Relaxed structures: Hf2MoSiC4

The Mo and Hf atoms of Hf2MoSiC4 were arranged in different patterns on the sites that they share. All patterns used one cell of 16 atoms with 6 of these sites, and the atoms and the lattice relaxed.

Hf2MoSiC4 (P3m1), P3m1 order with 40% unlike pairs, relaxed in r2SCAN (VASP):
{"group": "P3m1", "cell": {"a": 3.344, "c": 11.268}, "sites": [["C", "1a", 0, 0, 0.4819], ["C", "1a", 0, 0, 0.9911], ["C", "1b", "1/3", "2/3", 0.7549], ["C", "1c", "2/3", "1/3", 0.2629], ["Hf", "1b", "1/3", "2/3", 0.5589], ["Hf", "1c", "2/3", "1/3", 0.068], ["Mo", "1a", 0, 0, 0.8161], ["Si", "1a", 0, 0, 0.3143]]}

Hf2MoSiC4 (P3m1), P3m1 order with 40% unlike pairs, relaxed in PBEsol (Quantum ESPRESSO):
{"group": "P3m1", "cell": {"a": 3.323, "c": 11.252}, "sites": [["C", "1a", 0, 0, 0.4816], ["C", "1a", 0, 0, 0.9893], ["C", "1b", "1/3", "2/3", 0.756], ["C", "1c", "2/3", "1/3", 0.2631], ["Hf", "1b", "1/3", "2/3", 0.5602], ["Hf", "1c", "2/3", "1/3", 0.0685], ["Mo", "1a", 0, 0, 0.8156], ["Si", "1a", 0, 0, 0.3136]]}

Hf2MoSiC4 (P3m1), P3m1 order with 30% unlike pairs, relaxed in PBEsol (Quantum ESPRESSO):
{"group": "P3m1", "cell": {"a": 3.335, "c": 22.394}, "sites": [["C", "1a", 0, 0, 0.003], ["C", "1a", 0, 0, 0.2577], ["C", "1a", 0, 0, 0.5025], ["C", "1a", 0, 0, 0.7548], ["C", "1b", "1/3", "2/3", 0.1202], ["C", "1b", "1/3", "2/3", 0.6373], ["C", "1c", "2/3", "1/3", 0.3675], ["C", "1c", "2/3", "1/3", 0.8649], ["Hf", "1a", 0, 0, 0.5977], ["Hf", "1b", "1/3", "2/3", 0.2188], ["Hf", "1c", "2/3", "1/3", 0.4661], ["Hf", "1c", "2/3", "1/3", 0.9643], ["Mo", "1a", 0, 0, 0.0905], ["Mo", "1b", "1/3", "2/3", 0.7221], ["Si", "1a", 0, 0, 0.3425], ["Si", "1a", 0, 0, 0.842]]}

Hf2MoSiC4 (P3m1), P3m1 order with 20% unlike pairs, relaxed in r2SCAN (VASP):
{"group": "P3m1", "cell": {"a": 3.369, "c": 11.158}, "sites": [["C", "1a", 0, 0, 0.0001], ["C", "1a", 0, 0, 0.4932], ["C", "1b", "1/3", "2/3", 0.7298], ["C", "1c", "2/3", "1/3", 0.2716], ["Hf", "1a", 0, 0, 0.8069], ["Hf", "1c", "2/3", "1/3", 0.0694], ["Mo", "1b", "1/3", "2/3", 0.5588], ["Si", "1a", 0, 0, 0.3182]]}

Hf2MoSiC4 (P3m1), P3m1 order with 20% unlike pairs, relaxed in PBEsol (Quantum ESPRESSO):
{"group": "P3m1", "cell": {"a": 3.35, "c": 11.128}, "sites": [["C", "1a", 0, 0, 0.0003], ["C", "1a", 0, 0, 0.5064], ["C", "1b", "1/3", "2/3", 0.2708], ["C", "1c", "2/3", "1/3", 0.7279], ["Hf", "1a", 0, 0, 0.193], ["Hf", "1c", "2/3", "1/3", 0.9299], ["Mo", "1b", "1/3", "2/3", 0.4414], ["Si", "1a", 0, 0, 0.6824]]}

Hf2MoSiC4 (P3m1), P3m1 order with 10% unlike pairs, relaxed in r2SCAN (VASP):
{"group": "P3m1", "cell": {"a": 3.35, "c": 22.511}, "sites": [["C", "1a", 0, 0, 0.2542], ["C", "1a", 0, 0, 0.4985], ["C", "1a", 0, 0, 0.7659], ["C", "1a", 0, 0, 0.9987], ["C", "1b", "1/3", "2/3", 0.117], ["C", "1b", "1/3", "2/3", 0.6328], ["C", "1c", "2/3", "1/3", 0.3639], ["C", "1c", "2/3", "1/3", 0.8758], ["Hf", "1a", 0, 0, 0.595], ["Hf", "1b", "1/3", "2/3", 0.2155], ["Hf", "1b", "1/3", "2/3", 0.7285], ["Hf", "1c", "2/3", "1/3", 0.4618], ["Mo", "1a", 0, 0, 0.0886], ["Mo", "1c", "2/3", "1/3", 0.9686], ["Si", "1a", 0, 0, 0.3381], ["Si", "1a", 0, 0, 0.849]]}

Hf2MoSiC4 (P3m1), P3m1 order with 10% unlike pairs, relaxed in PBEsol (Quantum ESPRESSO):
{"group": "P3m1", "cell": {"a": 3.331, "c": 22.456}, "sites": [["C", "1a", 0, 0, 0.2539], ["C", "1a", 0, 0, 0.4984], ["C", "1a", 0, 0, 0.7669], ["C", "1a", 0, 0, 0.9987], ["C", "1b", "1/3", "2/3", 0.116], ["C", "1b", "1/3", "2/3", 0.6332], ["C", "1c", "2/3", "1/3", 0.3634], ["C", "1c", "2/3", "1/3", 0.8768], ["Hf", "1a", 0, 0, 0.5947], ["Hf", "1b", "1/3", "2/3", 0.2144], ["Hf", "1b", "1/3", "2/3", 0.7287], ["Hf", "1c", "2/3", "1/3", 0.4613], ["Mo", "1a", 0, 0, 0.0882], ["Mo", "1c", "2/3", "1/3", 0.969], ["Si", "1a", 0, 0, 0.3381], ["Si", "1a", 0, 0, 0.8503]]}
